Relaxed structures: Sn

One point defect at a time was put into pure Sn: Sn vacancy; Li interstitial. The perfect cell has 32 atoms. Its lattice was held, and the atoms relaxed.

A neutral Sn vacancy in Sn (Fd-3m), 32-atom cell, relaxed in PBEsol (Quantum ESPRESSO):
{"group": "I-43m", "cell": {"a": 13.059}, "sites": [["Sn", "6b", 0, 0, 0.5], ["Sn", "8c", 0.0964, 0.0964, 0.0964], ["Sn", "24g", 0.0052, 0.242, 0.242], ["Sn", "24g", 0.1269, 0.3724, 0.3724]]}

A neutral Li interstitial in Sn (Fd-3m), 32-atom cell, relaxed in PBEsol (Quantum ESPRESSO):
{"group": "I-43m", "cell": {"a": 13.059}, "sites": [["Li", "2a", 0, 0, 0], ["Sn", "8c", 0.1285, 0.1285, 0.8715], ["Sn", "8c", 0.247, 0.247, 0.247], ["Sn", "12d", 0, 0.25, 0.5], ["Sn", "12e", 0, 0, 0.2498], ["Sn", "24g", 0.1244, 0.3755, 0.6245]]}
